Relaxed structures: WMoSe2Te2

One point defect at a time was put into WMoSe2Te2: Se vacancy; W-on-Mo antisite; Se-on-W antisite. The perfect cell has 24 atoms. Its lattice was held, and the atoms relaxed.

A neutral Se vacancy in WMoSe2Te2 (P-6m2), 24-atom cell, relaxed in rVV10:
{"group": "P3m1", "cell": {"a": 6.936, "c": 13.74}, "sites": [["Mo", "1a", 0, 0, 0.0006], ["Mo", "3d", 0.0003, 0.5002, 0.001], ["Se", "1a", 0, 0, 0.6218], ["Se", "3d", 0.0058, 0.5029, 0.6182], ["Se", "3d", 0.5007, 0.0015, 0.3791], ["Te", "1c", "2/3", "1/3", 0.1372], ["Te", "1c", "2/3", "1/3", 0.8646], ["Te", "3d", 0.1663, 0.3326, 0.1375], ["Te", "3d", 0.1668, 0.3336, 0.8644], ["W", "1c", "2/3", "1/3", 0.4991], ["W", "3d", 0.1603, 0.3205, 0.4988]]}

A neutral W-on-Mo antisite in WMoSe2Te2 (P-6m2), 24-atom cell, relaxed in rVV10:
{"group": "P-6m2", "cell": {"a": 6.936, "c": 13.74}, "sites": [["Mo", "3j", 0.5003, 0.0006, 0], ["Se", "2g", 0, 0, 0.3794], ["Se", "6n", 0.5, 0, 0.3794], ["Te", "2i", "2/3", "1/3", 0.1366], ["Te", "6n", 0.167, 0.334, 0.1365], ["W", "1a", 0, 0, 0], ["W", "1f", "2/3", "1/3", 0.5], ["W", "3k", 0.1667, 0.3333, 0.5]]}

A neutral Se-on-W antisite in WMoSe2Te2 (P-6m2), 24-atom cell, relaxed in rVV10:
{"group": "Amm2", "cell": {"a": 13.74, "b": 6.936, "c": 12.014}, "sites": [["Mo", "2a", 0, 0, 0.0018], ["Mo", "2a", 0, 0, 0.5022], ["Mo", "4d", 0, 0.2497, 0.7512], ["Se", "2b", 0.5, 0, 0.7616], ["Se", "4c", 0.3788, 0, 0.0035], ["Se", "4c", 0.3812, 0, 0.503], ["Se", "8f", 0.373, 0.2264, 0.2498], ["Te", "4c", 0.1359, 0, 0.335], ["Te", "4c", 0.1364, 0, 0.8349], ["Te", "8f", 0.1368, 0.25, 0.5848], ["W", "2b", 0.5, 0, 0.3368], ["W", "4e", 0.5, 0.2338, 0.087]]}
